Relaxed structures: BeSiN2

In BeSiN2, every Be atom was replaced by Mg or Ca. Each began in the structure of BeSiN2, and the atoms and the lattice relaxed within its symmetry.

BeSiN2 (I-42d), relaxed in LDA (Quantum ESPRESSO):
{"group": "I-42d", "cell": {"a": 4.017, "c": 8.072}, "sites": [["Be", "4a", 0, 0, 0], ["N", "8d", 0.2469, 0.75, 0.625], ["Si", "4b", 0, 0, 0.5]]}

MgSiN2 (I-42d), relaxed in LDA (Quantum ESPRESSO):
{"group": "I-42d", "cell": {"a": 4.563, "c": 7.964}, "sites": [["Mg", "4a", 0, 0, 0], ["N", "8d", 0.1889, 0.75, 0.625], ["Si", "4b", 0, 0, 0.5]]}

CaSiN2 (I-42d), relaxed in LDA (Quantum ESPRESSO):
{"group": "I-42d", "cell": {"a": 5.196, "c": 6.847}, "sites": [["Ca", "4a", 0, 0, 0], ["N", "8d", 0.1514, 0.75, 0.625], ["Si", "4b", 0, 0, 0.5]]}
